Relaxed structures: Sr4SbP2

One point defect at a time was put into Sr4SbP2: P-on-Sb antisite; Xe interstitial. The perfect cell has 28 atoms. Its lattice was held, and the atoms relaxed.

A neutral P-on-Sb antisite in Sr4SbP2 (I-42d), 28-atom cell, relaxed in r2SCAN:
{"group": "P-4", "cell": {"a": 9.567, "c": 9.439}, "sites": [["P", "1d", 0.5, 0.5, 0.5], ["P", "4h", 0.135, 0.7571, 0.6261], ["P", "4h", 0.2483, 0.3788, 0.8759], ["Sb", "1a", 0, 0, 0], ["Sb", "2g", 0, 0.5, 0.2563], ["Sr", "4h", 0.0743, 0.6738, 0.9346], ["Sr", "4h", 0.0796, 0.8286, 0.316], ["Sr", "4h", 0.1922, 0.4415, 0.563], ["Sr", "4h", 0.3281, 0.4334, 0.1892]]}

A neutral P-on-Sb antisite in Sr4SbP2 (I-42d), 28-atom cell, relaxed in PBEsol:
{"group": "P-4", "cell": {"a": 9.433, "c": 9.313}, "sites": [["P", "1d", 0.5, 0.5, 0.5], ["P", "4h", 0.1337, 0.756, 0.6261], ["P", "4h", 0.2485, 0.3766, 0.8768], ["Sb", "1a", 0, 0, 0], ["Sb", "2g", 0, 0.5, 0.2557], ["Sr", "4h", 0.0752, 0.6732, 0.9353], ["Sr", "4h", 0.0792, 0.8289, 0.3158], ["Sr", "4h", 0.1909, 0.4395, 0.5632], ["Sr", "4h", 0.3289, 0.4324, 0.1905]]}
